Relaxed structures: Ge7Si

One point defect at a time was put into Ge7Si: Ge vacancy (site 12 of 14); Ge interstitial. The perfect cell has 64 atoms. Its lattice was held, and the atoms relaxed.

Ge7Si (Pm), relaxed in r2SCAN:
{"group": "Pm", "cell": {"a": 6.873, "b": 3.976, "c": 13.12, "beta": 90.0}, "sites": [["Ge", "1a", 0.3288, 0, 0.7793], ["Ge", "1a", 0.3324, 0, 0.9671], ["Ge", "1a", 0.3327, 0, 0.4698], ["Ge", "1a", 0.3331, 0, 0.2817], ["Ge", "1a", 0.667, 0, 0.2172], ["Ge", "1a", 0.6673, 0, 0.5323], ["Ge", "1a", 0.6678, 0, 0.7197], ["Ge", "1a", 0.6708, 0, 0.0287], ["Ge", "1b", 0.1631, 0.5, 0.0304], ["Ge", "1b", 0.1663, 0.5, 0.5347], ["Ge", "1b", 0.1666, 0.5, 0.218], ["Ge", "1b", 0.8331, 0.5, 0.2814], ["Ge", "1b", 0.8335, 0.5, 0.4689], ["Ge", "1b", 0.8376, 0.5, 0.7837], ["Si", "1b", 0.1658, 0.5, 0.7191], ["Si", "1b", 0.8341, 0.5, 0.9682]]}

A neutral Ge vacancy (site 12 of 14) in Ge7Si (Pm), 64-atom cell, relaxed in r2SCAN:
63
Lattice="-6.8728 7.9518 0 -6.8728 -7.9518 0 6.8728 0 13.1205" pbc="T T T"
Si -8.06 -5.964 0.388
Ge -4.628 -3.979 0.449
Si -8.055 -1.993 0.442
Ge -11.501 0.003 0.449
Ge -4.628 0.009 0.446
Ge -4.628 3.967 0.446
Si -8.055 5.968 0.442
Si -8.055 1.988 0.455
Ge -1.164 1.988 2.792
Ge -4.664 -3.978 2.923
Ge -8.028 -1.997 2.878
Ge -1.155 -1.979 2.879
Ge -11.537 0.002 2.923
Ge -4.624 0.015 2.926
Ge -8.027 1.988 2.876
Ge -4.624 3.961 2.926
Si -5.806 -5.964 3.714
Ge -2.332 -3.974 3.708
Si -5.759 -1.97 3.711
Ge -9.205 -0.002 3.708
Si -5.765 1.988 3.721
Si -5.759 5.946 3.711
Ge -2.293 0.028 3.761
Ge -2.293 3.948 3.761
Ge 1.15 -2.037 6.133
Ge -5.723 -1.939 6.133
Ge -5.729 1.988 6.142
Ge 0.741 1.988 6.137
Ge -2.382 -3.981 6.16
Ge -9.255 0.005 6.16
Ge -2.066 0.271 6.251
Ge -2.066 3.705 6.251
Ge -4.729 -4.03 6.96
Ge -8.049 -2.02 6.974
Ge -1.177 -1.956 6.974
Ge -4.478 0.041 6.975
Ge 2.144 0.054 6.96
Ge -8.04 1.988 6.988
Ge -4.478 3.935 6.975
Ge -1.239 1.988 9.101
Ge -1.182 -5.964 9.442
Ge -4.656 -3.994 9.427
Ge -1.197 -1.976 9.433
Ge -4.6 -0.004 9.44
Ge 2.217 0.019 9.427
Ge -4.6 3.98 9.44
Ge -1.197 5.952 9.433
Ge 0.995 1.988 10.225
Ge -2.344 -3.973 10.263
Ge -5.772 -1.988 10.268
Ge 1.1 -1.988 10.268
Ge 4.529 -0.003 10.263
Ge -2.292 0.057 10.269
Ge -5.751 1.988 10.265
Ge -2.292 3.919 10.269
Ge 1.087 -5.964 12.723
Ge -2.307 -3.97 12.734
Ge 1.084 -1.989 12.739
Ge 4.565 -0.006 12.734
Ge 1.065 1.988 12.716
Ge 1.084 5.965 12.739
Ge -2.294 0.005 12.762
Ge -2.294 3.971 12.762

A neutral Ge vacancy (site 12 of 14) in Ge7Si (Pm), 64-atom cell, relaxed in PBEsol:
63
Lattice="-6.8731 7.9623 0.0002 -6.8731 -7.9623 0.0002 6.8727 0 13.0871" pbc="T T T"
Si -8.059 -5.972 0.376
Si -8.054 -1.996 0.446
Ge -4.628 0.013 0.45
Ge -4.628 3.968 0.45
Si -8.054 5.977 0.446
Ge -4.627 -3.984 0.456
Ge -11.5 0.003 0.456
Si -8.054 1.991 0.467
Ge -1.164 1.991 2.775
Ge -4.671 -3.986 2.923
Ge -8.03 -2.008 2.877
Ge -1.157 -1.973 2.876
Ge -11.544 0.005 2.923
Ge -4.616 0.017 2.93
Ge -8.026 1.991 2.878
Ge -4.616 3.964 2.93
Si -5.816 -5.972 3.723
Ge -2.335 -3.975 3.701
Si -5.76 -1.972 3.705
Ge -9.208 -0.006 3.701
Si -5.764 1.991 3.718
Si -5.76 5.953 3.705
Ge -2.286 0.037 3.782
Ge -2.286 3.944 3.782
Ge 1.155 -2.047 6.125
Ge -5.718 -1.934 6.125
Ge -5.713 1.991 6.136
Ge 0.648 1.991 6.136
Ge -2.391 -3.984 6.152
Ge -9.264 0.003 6.152
Ge -1.996 0.348 6.276
Ge -1.996 3.633 6.276
Ge -4.751 -4.055 6.927
Ge -8.054 -2.034 6.946
Ge -1.181 -1.948 6.946
Ge -4.44 0.042 6.947
Ge 2.122 0.074 6.927
Ge -4.44 3.939 6.947
Ge -8.035 1.991 6.965
Ge -1.256 1.991 8.939
Ge -1.183 -5.972 9.418
Ge -4.67 -4.008 9.395
Ge -1.205 -1.968 9.406
Ge -4.59 -0.005 9.412
Ge 2.203 0.026 9.395
Ge -4.59 3.986 9.412
Ge -1.205 5.949 9.406
Ge -2.355 -3.975 10.231
Ge -5.777 -1.991 10.24
Ge 1.096 -1.99 10.24
Ge 4.518 -0.006 10.23
Ge -2.278 0.09 10.245
Ge -5.749 1.991 10.233
Ge 0.947 1.991 10.183
Ge -2.278 3.891 10.245
Ge 1.088 -5.972 12.685
Ge -2.31 -3.973 12.697
Ge 1.083 -1.991 12.707
Ge -2.293 0.007 12.728
Ge 4.563 -0.008 12.697
Ge 1.056 1.991 12.674
Ge -2.293 3.974 12.728
Ge 1.083 5.972 12.707

A neutral Ge interstitial in Ge7Si (Pm), 64-atom cell, spin-polarized, relaxed in r2SCAN:
65
Lattice="-6.8728 7.9518 0 -6.8728 -7.9518 0 6.8728 0 13.1205" pbc="T T T"
Si -8.01 -5.939 0.404
Ge -4.654 -3.945 0.428
Si -8.01 -1.951 0.404
Ge -11.47 0.045 0.421
Ge -4.597 0.016 0.421
Si -8.062 1.976 0.396
Ge -4.48 4.006 0.373
Si -8.062 6.037 0.396
Ge -6.896 4.007 1.47
Ge -7.989 -1.958 2.819
Ge -1.184 -1.89 2.849
Ge -8.057 1.951 2.849
Ge -1.117 2.019 2.819
Ge -4.668 -3.945 2.886
Ge -11.518 0.031 2.883
Ge -4.645 0.03 2.883
Ge -4.555 4.006 2.91
Si -5.755 -5.938 3.675
Ge -2.34 -3.945 3.657
Si -5.755 -1.953 3.675
Ge -9.215 -0.038 3.698
Ge -2.343 0.099 3.698
Si -5.757 2.017 3.651
Ge -2.213 4.007 3.697
Si -5.757 5.996 3.651
Ge -2.308 -3.945 6.122
Ge -5.752 -1.957 6.091
Ge 1.125 -1.962 6.073
Ge -9.189 0.014 6.148
Ge -2.316 0.047 6.148
Ge -5.748 2.023 6.073
Ge 1.121 2.019 6.091
Ge -2.287 4.006 6.151
Ge -4.608 -3.945 6.937
Ge -1.161 -1.953 6.93
Ge -4.617 0.032 6.941
Ge 2.255 0.029 6.941
Ge -8.034 2.015 6.93
Ge -4.602 4.006 6.93
Ge -8.029 -1.958 6.975
Ge -1.156 2.019 6.975
Ge -1.151 -5.937 9.387
Ge -4.594 -3.945 9.406
Ge -1.151 -1.954 9.387
Ge -4.611 0.031 9.411
Ge 2.262 0.03 9.411
Ge -1.165 2.013 9.429
Ge -4.602 4.006 9.404
Ge -1.165 6 9.429
Ge -2.282 -3.945 10.214
Ge -5.744 -1.965 10.242
Ge 1.128 -1.96 10.246
Ge -2.313 0.014 10.236
Ge 4.56 0.047 10.236
Ge -5.745 2.021 10.246
Ge 1.129 2.026 10.242
Ge -2.306 4.006 10.247
Ge 1.1 -5.938 12.705
Ge -2.149 -3.945 12.673
Ge 1.1 -1.953 12.705
Ge -2.294 -0.017 12.7
Ge 4.579 0.079 12.7
Ge 1.116 1.994 12.708
Ge -2.339 4.006 12.727
Ge 1.116 6.019 12.708

A neutral Ge interstitial in Ge7Si (Pm), 64-atom cell, spin-polarized, relaxed in PBEsol:
65
Lattice="-6.8731 7.9623 0.0002 -6.8731 -7.9623 0.0002 6.8727 0 13.0871" pbc="T T T"
Si -8.004 -5.945 0.396
Ge -4.657 -3.951 0.425
Si -8.004 -1.956 0.396
Ge -11.485 0.039 0.423
Ge -4.612 0.022 0.423
Si -8.086 1.971 0.366
Ge -4.469 4.012 0.37
Si -8.086 6.053 0.366
Ge -6.889 4.012 1.502
Ge -7.98 -1.96 2.807
Ge -1.187 -1.891 2.843
Ge -8.06 1.952 2.843
Ge -1.107 2.021 2.807
Ge -4.668 -3.951 2.883
Ge -11.526 0.031 2.883
Ge -4.653 0.03 2.882
Ge -4.539 4.012 2.915
Ge -2.335 -3.951 3.649
Si -5.757 2.025 3.643
Si -5.757 5.998 3.643
Si -5.754 -5.943 3.67
Si -5.754 -1.959 3.67
Ge -9.215 -0.045 3.686
Ge -2.342 0.106 3.685
Ge -2.192 4.012 3.695
Ge -2.305 -3.951 6.114
Ge -5.752 -1.962 6.081
Ge 1.127 -1.966 6.063
Ge -9.186 0.02 6.139
Ge -2.313 0.042 6.139
Ge -5.746 2.027 6.063
Ge 1.121 2.024 6.081
Ge -2.283 4.012 6.147
Ge -4.607 -3.951 6.919
Ge -1.159 -1.957 6.913
Ge -4.619 0.03 6.92
Ge 2.254 0.031 6.92
Ge -8.032 2.019 6.913
Ge -4.601 4.012 6.908
Ge -8.029 -1.957 6.959
Ge -1.156 2.019 6.959
Ge -1.153 -5.947 9.369
Ge -4.593 -3.951 9.387
Ge -1.153 -1.954 9.369
Ge -4.613 0.03 9.391
Ge 2.26 0.031 9.391
Ge -1.167 2.016 9.416
Ge -4.603 4.012 9.379
Ge -1.167 6.008 9.416
Ge -2.281 -3.951 10.176
Ge -5.745 -1.971 10.213
Ge 1.129 -1.964 10.209
Ge -2.312 0.015 10.203
Ge 4.561 0.046 10.203
Ge -5.744 2.025 10.209
Ge 1.128 2.032 10.213
Ge -2.308 4.012 10.214
Ge -2.139 -3.951 12.633
Ge 1.105 -5.946 12.664
Ge 1.105 -1.955 12.664
Ge -2.307 -0.033 12.668
Ge 4.566 0.094 12.668
Ge 1.105 2.011 12.679
Ge -2.342 4.012 12.691
Ge 1.105 6.013 12.679
